Crystal record: Ta2Cu2C (R-3m)

This crystal was derived from Ti2Au2C (R-3m) by replacing Ti by Ta, then replacing Au by Cu.

How was it computed?
The DFT code relaxed the cell in r2SCAN, with the DFT code's soft PAW datasets, plane waves to 500 eV, Gaussian smearing of 0.1 eV. A copy was also relaxed with PBEsol and r2SCAN+SOC.

Computing times, on virtual CPUs of a shared AMD EPYC server
Method | k-points | One run
r2SCAN | 14×14×14 | 1.7 min on 1 CPU
PBEsol | 14×14×14 | 57 s on 1 CPU
r2SCAN+SOC | 14×14×14 | 2.4 min on 2 CPUs
One run is the wall time to compute the 5-atom cell from scratch, at fixed geometry with those k-points, plus any analysis of its bands, orbitals and charges, which differs between methods.

The formation energy's elemental references include diamond-cubic C. The density of states is a broadened average over interpolated bands, and can be 20% or more from the value at the Fermi level itself.

What does the calculation predict?
Property | Method and value
Formation energy (eV/atom) | r2SCAN gives −0.167, PBEsol gives −0.155, r2SCAN+SOC gives −0.175
Volume per atom (Å³) | r2SCAN gives 13.54, PBEsol gives 13.34, r2SCAN+SOC gives 13.53
Bulk modulus (GPa) | r2SCAN gives 188, PBEsol gives 192
Density of states at E_F (states/eV per atom) | r2SCAN gives 0.29, PBEsol gives 0.34, r2SCAN+SOC gives 0.22

It has no band gap in r2SCAN, and the states at the Fermi level are mainly Ta d.

What is known of its stability?
At 0 K, PBEsol finds no imaginary vibration at the zone centre.

Where are the atoms?
The crystal is trigonal (R-3m). Its primitive cell in JSON:
{"lattice_angstrom": [[3.0701, 0.0, 0.0], [-1.5351, -2.6588, 0.0], [0.0, 1.7725, -8.2925]], "species": ["C", "Ta", "Ta", "Cu", "Cu"], "fractional": [[0.0, 0.0, 0.0], [0.6165, 0.233, 0.8495], [0.3835, 0.767, 0.1505], [0.8674, 0.7348, 0.6022], [0.1326, 0.2652, 0.3978]]}